Cubic Ta6Ni16Ge7 from first principles

The starting structure is Materials Project mp-582719.

VASP relaxed the atoms and the lattice in PBE, with PBE PAW potentials (Ni_pv, Ge_d, Ta_pv), a 520 eV cutoff, Gaussian smearing of 0.1 eV and 4×4×4 k-points along the computed cell's own vectors. The spins are collinear and spin–orbit coupling is left out, so no moment has an orbital part. An atom's moment is the part within a sphere round it, so the atoms' moments needn't add up to the cell's.

Computing times, on virtual CPUs of a shared Intel Xeon server
Method | k-points | Work | Runs | Total CPU time
PBE (VASP) | 4×4×4 | 1 cell of 29 atoms, relaxed | 2 | 1.9 h
A total includes any relaxation, mostly from another method's geometry, and further runs for band edges, spin states, other properties or references, whose cells and meshes can differ.

The PBE formation energy is against the pure elements, each relaxed by the same method, and has no fitted corrections. In a test on known compounds, such values lay typically 0.05 eV per atom from measured enthalpies, and over 0.18 in one case of ten. It doesn't show whether the crystal is stable against other compounds.

The crystal is cubic (Fm-3m). Its 29-atom cell in fractional coordinates:
a, b, c = 8.079, 8.079, 8.079 Å; α, β, γ = 60°, 60°, 60°
Ni 0.6172 0.6172 0.1484
Ni 0.1658 0.5026 0.1658
Ni 0.8516 0.3828 0.3828
Ni 0.4974 0.8342 0.8342
Ni 0.5026 0.1658 0.1658
Ni 0.8342 0.8342 0.4974
Ni 0.1658 0.1658 0.5026
Ni 0.1484 0.6172 0.6172
Ni 0.1658 0.1658 0.1658
Ni 0.3828 0.3828 0.8516
Ni 0.6172 0.6172 0.6172
Ni 0.3828 0.8516 0.3828
Ni 0.3828 0.3828 0.3828
Ni 0.8342 0.8342 0.8342
Ni 0.6172 0.1484 0.6172
Ni 0.8342 0.4974 0.8342
Ge 0.5 0 0.5
Ge 0.5 0.5 0
Ge 0.5 0.5 0.5
Ge 0 0 0.5
Ge 0 0.5 0
Ge 0 0.5 0.5
Ge 0.5 0 0
Ta 0.2006 0.7994 0.7994
Ta 0.7994 0.7994 0.2006
Ta 0.7994 0.2006 0.2006
Ta 0.2006 0.2006 0.7994
Ta 0.7994 0.2006 0.7994
Ta 0.2006 0.7994 0.2006

Spin moments in μB, in the same order of atoms:
PBE: 0.00 0.00 0.00 0.00 0.00 0.00 0.00 0.00 0.00 0.00 0.00 0.00 0.00 0.00 0.00 0.00 0.00 0.00 0.00 0.00 0.00 0.00 0.00 0.00 0.00 0.00 0.00 0.00 0.00

Net spin moment of the 29-atom cell: PBE gives 0.00 μB
Formation energy: PBE gives −0.366 eV/atom
Volume: PBE gives 12.86 Å³ per atom

In PBE the state given has no atom with a moment of 0.1 μB or more, and no gap or one of under 0.1 eV. Its spins started with sizes of 1.5 μB on Ni. The crystal was relaxed from a start with parallel spins. No antiparallel start was tried, and one might keep its moments. The relaxation kept the symmetry of the atoms and their starting spins. Any distortions of under 0.02 Å were then averaged out.